Relaxed structures: In8P3As2Sb3

The amount of Pb in In8P3As2Sb3 was varied, by putting it in place of one In atom (next to 2 As, 1 P and 1 Sb) in cells of 32 and 16 atoms. In each cell the atoms and the lattice relaxed.

In8P3As2Sb3 (Pm), relaxed in r2SCAN (VASP):
{"group": "Pm", "cell": {"a": 7.597, "b": 8.761, "c": 7.605, "beta": 109.38}, "sites": [["As", "2c", 0.3744, 0.2551, 0.6245], ["In", "1a", 0.5094, 0, 0.5204], ["In", "1a", 0.9881, 0, 0.9785], ["In", "1b", 0.0182, 0.5, 0.9848], ["In", "1b", 0.5049, 0.5, 0.4938], ["In", "2c", 0.0008, 0.2506, 0.5176], ["In", "2c", 0.4892, 0.2679, 0.9919], ["P", "1a", 0.8736, 0, 0.6232], ["P", "1b", 0.3751, 0.5, 0.1269], ["P", "1b", 0.8754, 0.5, 0.6249], ["Sb", "1a", 0.3757, 0, 0.1261], ["Sb", "2c", 0.8753, 0.2557, 0.1267]]}

In8P3As2Sb3 (Pm), relaxed in LDA (CP2K):
{"group": "Pm", "cell": {"a": 7.502, "b": 8.654, "c": 7.508, "beta": 109.34}, "sites": [["As", "2c", 0.3744, 0.255, 0.6243], ["In", "1a", 0.5095, 0, 0.52], ["In", "1a", 0.9882, 0, 0.979], ["In", "1b", 0.018, 0.5, 0.985], ["In", "1b", 0.5053, 0.5, 0.4939], ["In", "2c", 0.0007, 0.2505, 0.5172], ["In", "2c", 0.4895, 0.2676, 0.9922], ["P", "1a", 0.8736, 0, 0.6229], ["P", "1b", 0.3752, 0.5, 0.1275], ["P", "1b", 0.8752, 0.5, 0.6247], ["Sb", "1a", 0.3756, 0, 0.1261], ["Sb", "2c", 0.8753, 0.2557, 0.1268]]}

Pb substituting for In (next to 2 As, 1 P and 1 Sb) in In8P3As2Sb3 (Pm), 6.25% Pb, relaxed in r2SCAN (VASP):
32
Lattice="0 5.0711 7.2051 8.8138 2.5297 -7.2212 -8.8138 2.5297 -7.2212" pbc="T T T"
Sb 0 4.978 -11.759
Sb -6.554 3.8 -8.145
Sb -2.253 3.805 -8.114
Sb 2.253 3.805 -8.114
Sb 6.554 3.8 -8.145
P 0 7.57 -7.987
In 0 10.03 -7.335
In -2.225 6.451 -7.168
In 2.225 6.451 -7.168
As -6.469 6.368 -4.609
As 6.469 6.368 -4.609
P -4.423 2.549 -4.52
Sb 0 2.533 -4.519
P 4.423 2.549 -4.52
As -2.254 6.303 -4.495
As 2.254 6.303 -4.495
In -2.382 8.817 -3.687
In 2.382 8.817 -3.687
In -4.404 5.002 -3.57
In 4.404 5.002 -3.57
In 0 5.196 -3.54
P -4.436 5.066 -0.916
P 0 5.057 -0.928
P 4.436 5.066 -0.916
In -2.226 3.946 -0.06
In 2.226 3.946 -0.06
In 0 7.476 -0.104
In -4.409 7.45 0.112
In 4.409 7.45 0.112
In -2.372 6.325 3.499
In 2.372 6.325 3.499
Pb 0 2.686 3.689

Pb substituting for In (next to 2 As, 1 P and 1 Sb) in In8P3As2Sb3 (Pm), 6.25% Pb, relaxed in PBEsol (VASP):
32
Lattice="0 5.0515 7.1766 8.7691 2.5124 -7.1874 -8.7691 2.5124 -7.1874" pbc="T T T"
Sb 0 4.933 -11.713
Sb -6.515 3.781 -8.102
Sb -2.241 3.786 -8.076
Sb 2.241 3.786 -8.076
Sb 6.515 3.781 -8.102
P 0 7.527 -7.966
In 0 9.977 -7.309
In -2.214 6.421 -7.136
In 2.214 6.421 -7.136
As -6.446 6.33 -4.577
As 6.446 6.33 -4.577
P -4.398 2.537 -4.498
Sb 0 2.523 -4.497
P 4.398 2.537 -4.498
As -2.244 6.268 -4.475
As 2.244 6.268 -4.475
In -2.376 8.769 -3.664
In 2.376 8.769 -3.664
In -4.382 4.973 -3.544
In 4.382 4.973 -3.544
In 0 5.173 -3.518
P -4.41 5.041 -0.906
P 0 5.031 -0.921
P 4.41 5.041 -0.906
In -2.21 3.93 -0.053
In 2.21 3.93 -0.053
In 0 7.439 -0.1
In -4.383 7.41 0.12
In 4.383 7.41 0.12
In -2.357 6.298 3.492
In 2.357 6.298 3.492
Pb 0 2.658 3.668

Pb substituting for In (next to 2 As, 1 P and 1 Sb) in In8P3As2Sb3 (Pm), 6.25% Pb, relaxed in LDA (CP2K):
32
Lattice="0 5.0095 7.1194 8.6944 2.4904 -7.1294 -8.6944 2.4904 -7.1294" pbc="T T T"
Sb 0 4.912 -11.616
Sb -6.458 3.747 -8.033
Sb 6.458 3.747 -8.033
Sb -2.221 3.754 -8.012
Sb 2.221 3.754 -8.012
P 0 7.469 -7.934
In 0 9.897 -7.249
In -2.192 6.367 -7.088
In 2.192 6.367 -7.088
P -4.353 2.51 -4.459
Sb 0 2.503 -4.461
P 4.353 2.51 -4.459
As -6.414 6.26 -4.526
As 6.414 6.26 -4.526
As -2.225 6.222 -4.445
As 2.225 6.222 -4.445
In -2.348 8.702 -3.632
In 2.348 8.702 -3.632
In -4.343 4.929 -3.513
In 4.343 4.929 -3.513
In 0 5.13 -3.494
P -4.365 4.996 -0.896
P 0 4.99 -0.914
P 4.365 4.996 -0.896
In 0 7.381 -0.095
In -2.185 3.891 -0.045
In 2.185 3.891 -0.045
In -4.342 7.35 0.12
In 4.342 7.35 0.12
In -2.326 6.238 3.472
In 2.326 6.238 3.472
Pb 0 2.63 3.629

Pb substituting for In (next to 2 As, 1 P and 1 Sb) in In8P3As2Sb3 (Pm), 12.5% Pb, relaxed in r2SCAN (VASP):
16
Lattice="0 2.5517 -7.2556 0 -7.6281 0.0299 -8.8566 0 0" pbc="T T T"
In -6.601 -1.142 -7.24
In -2.256 -1.142 -7.24
In -4.428 2.396 -7.134
As -6.451 -1.226 -4.578
As -2.405 -1.226 -4.578
Sb 0 -5.151 -4.511
P -4.428 -5.048 -4.521
In -6.449 1.258 -3.699
In -2.408 1.258 -3.699
In -4.428 -2.618 -3.558
Pb 0 -2.347 -3.549
Sb -6.597 -6.366 -0.881
Sb -2.26 -6.366 -0.881
P -4.428 -2.544 -0.919
P 0 -2.586 -0.773
In 0 -0.134 -0.074

Pb substituting for In (next to 2 As, 1 P and 1 Sb) in In8P3As2Sb3 (Pm), 12.5% Pb, relaxed in PBEsol (VASP):
16
Lattice="0 2.5359 -7.2065 0 -7.603 0.022 -8.8089 0 0" pbc="T T T"
In -4.404 2.374 -7.082
Sb 0 -5.142 -4.484
P -4.404 -5.035 -4.494
As -6.417 -1.223 -4.547
As -2.392 -1.223 -4.547
In -6.412 1.252 -3.664
In -2.397 1.252 -3.664
In -4.404 -2.623 -3.532
Pb 0 -2.348 -3.547
Sb -6.56 -6.342 -0.87
Sb -2.249 -6.342 -0.87
P -4.404 -2.536 -0.913
P 0 -2.577 -0.8
In 0 -0.14 -0.08
In -6.569 -3.676 0.004
In -2.24 -3.676 0.004

Pb substituting for In (next to 2 As, 1 P and 1 Sb) in In8P3As2Sb3 (Pm), 12.5% Pb, relaxed in LDA (CP2K):
16
Lattice="0 2.5067 -7.1282 0 -7.5389 0.0135 -8.7396 0 0" pbc="T T T"
In -4.37 2.348 -7.006
As -6.399 -1.23 -4.486
As -2.341 -1.23 -4.486
Sb 0 -5.092 -4.446
P -4.37 -5.006 -4.448
In -6.373 1.235 -3.619
In -2.367 1.235 -3.619
In -4.37 -2.605 -3.501
Pb 0 -2.353 -3.522
Sb -6.505 -6.283 -0.862
Sb -2.235 -6.283 -0.862
P -4.37 -2.516 -0.899
P 0 -2.545 -0.824
In 0 -0.126 -0.09
In -6.525 -3.642 -0.002
In -2.215 -3.642 -0.002
